Nd3Mn9Sn3Ge2 (Amm2)

The starting structure is that of Ho3Rh9Sn3Si2 (P-62m), with Ho replaced by Nd, Rh replaced by Mn, and Si replaced by Ge.

Method
VASP relaxed the atoms and the lattice in PBE, with PBE PAW potentials (Mn_pv, Ge_d, Sn_d, Nd_3), a 520 eV cutoff, Gaussian smearing of 0.1 eV and 3×3×7 k-points along the computed cell's own vectors. The spins are collinear and spin–orbit coupling is left out, so no moment has an orbital part. An atom's moment is the part within a sphere round it, so the atoms' moments needn't add up to the cell's. In a test, such moments on V to Ni lay typically 0.2 to 0.4 μB from measured ordered moments. In a test, a search of spin orders like the one below ended with antiparallel spins for three in four known antiferromagnets, and with parallel ones for seven in eight ferromagnets.

Computing times, on virtual CPUs of a shared Intel Xeon server
Method | k-points | Work | Runs | Total CPU time
PBE (VASP) | 3×3×7 | 1 cell of 17 atoms, relaxed | 11 | 5.9 h
A total includes any relaxation, mostly from another method's geometry, and further runs for band edges, spin states, other properties or references, whose cells and meshes can differ.

The 4f electrons of Nd are frozen in the core, as in Nd³⁺, so no computed moment includes theirs. By Hund's rules the free ion has 3.27 μB, from spin and orbit together, and a crystal's field can lower that. The PBE formation energy is against the pure elements, each relaxed by the same method, and has no fitted corrections. In a test on known compounds, such values lay typically 0.05 eV per atom from measured enthalpies, and over 0.18 in one case of ten. It doesn't show whether the crystal is stable against other compounds.

Structure
The crystal is orthorhombic (Amm2). Its 17-atom cell in fractional coordinates:
a, b, c = 9.817, 9.715, 3.913 Å; α, β, γ = 90°, 90°, 119.66°
Mn 0.8164 0.5257 0
Mn 0.4761 0.2917 0
Mn 0.7039 0.1831 0
Mn 0.2961 0.4792 0
Mn 0.1836 0.7093 0
Mn 0.5239 0.8157 0
Mn 0.157 0.001 0
Mn 0 0.1472 0
Mn 0.843 0.844 0
Ge 0.3319 0.6664 0.5
Ge 0.6681 0.3346 0.5
Sn 0.7592 0.001 0.5
Sn 0 0.7618 0.5
Sn 0.2408 0.2417 0.5
Nd 0.4004 0.9991 0.5
Nd 0 0.3999 0.5
Nd 0.5996 0.5986 0.5

Spin moments in μB, without the 4f electrons of Nd, in the same order of atoms:
PBE: 3.28 3.37 −3.34 −3.34 3.28 3.37 −3.20 3.24 −3.20 −0.04 −0.04 −0.01 −0.01 −0.01 −0.05 −0.06 −0.05

Results
Property | Method and value
Net spin moment of the 17-atom cell, without the 4f electrons of Nd | PBE gives 3.02 μB
Formation energy | PBE gives −0.014 eV/atom
Volume | PBE gives 19.08 Å³ per atom

In PBE the state given has antiparallel spins that don't cancel, and no gap or one of under 0.1 eV. Its spins started with sizes of 4 μB on Mn. The crystal was first relaxed from a start with parallel spins, and two other patterns of signs were then tried at that geometry. The lower lay 9 meV per atom of Mn below the first state, so it was relaxed in its turn and is the one given. The first had parallel spins, with a net moment of 23.23 μB for this cell. So small a difference leaves the true order open. The relaxation kept the symmetry of the atoms and their starting spins. Any distortions of under 0.02 Å were then averaged out. The crystal started in the space group P-62m and ended in Amm2. That change may belong to this one state at 0 K, and need not be seen in a sample.